Computed properties of In2SiGeO6 (P31m)

In2SiGeO6 was modelled from InGeO3 (P-31m) by replacing 50% of the Ge by Si in an ordered pattern.

The geometry is from r2SCAN (our DFT code, 500 eV cutoff) under symmetry constraints. Values from the hybrid HSE06 (our DFT code), PBEsol (VASP) and the machine-learned potential MACE-MPA-0 follow a separate relaxation.

Computing times, on virtual CPUs of a shared AMD EPYC server
Method | k-points | One run
r2SCAN (our DFT code) | 6×6×4 | 47 s on 1 CPU
PBEsol (VASP) | 6×6×4 | not given
r2SCAN+D3(BJ)-ATM (our DFT code) | 6×6×4 | 29 s on 1 CPU
PBE0-1/3 (our DFT code) | 4×4×3 | 86 s on 1 CPU
HSE06 (our DFT code) | 4×4×3 | 78 s on 1 CPU
MACE-MPA-0 | n/a | under 1 s on 1 CPU
One run is the wall time to compute the 10-atom cell from scratch, at fixed geometry with those k-points, plus any analysis of its bands, orbitals and charges, which differs between methods. Semilocal runs correct the energies, forces and stresses of PBE0-1/3 (our DFT code) and HSE06 (our DFT code) for a coarse k-mesh, and a single run's time leaves them out.

The HSE06 k-mesh is coarse, which can put its gap about 0.05 eV off.

Trigonal, P31m (No. 157), with a = 5.259 Å, c = 5.873 Å
O 3c (0, 0.3003, 0.205), 3c (0, 0.6824, 0.804)
Si 1a (0, 0, 0.282)
Ge 1a (0, 0, 0.688)
In 2b (1/3, 2/3, 0.002)

In has 6 O at 2.14 to 2.20 Å; Si has 1 Ge at 2.38 and 3 O at 1.64 Å.

Band gap (eV): r2SCAN gives 2.32, HSE06 gives 3.13, PBEsol gives 1.65
Formation energy (eV/atom): r2SCAN gives −1.919, HSE06 gives −1.772, PBEsol gives −1.802, MACE-MPA-0 gives −1.840
Volume per atom (Å³): r2SCAN gives 14.07, HSE06 gives 14.06, PBEsol gives 14.13, MACE-MPA-0 gives 14.72
Mean static permittivity: r2SCAN gives 8.1, PBEsol gives 8.8
Bulk modulus (GPa): HSE06 gives 122, PBEsol gives 113, MACE-MPA-0 gives 95
Harmonic-mean electron mass (m_e): r2SCAN gives 0.298, HSE06 gives 0.297, PBEsol gives 0.272

In r2SCAN the gap is indirect; the valence edge is mainly O p; the conduction edge is mainly In s and O s. PBE0-1/3 typically makes a semiconductor's gap 1.1 eV too wide. The hybrid PBE0-1/3 in our DFT code disagrees on the band gap, giving 4.68 eV.

At 0 K, r2SCAN finds no imaginary vibration at the zone centre. Its r2SCAN energy of mixing from InGeO3 and InSiO3 in the P-31m structure is −14 meV/atom.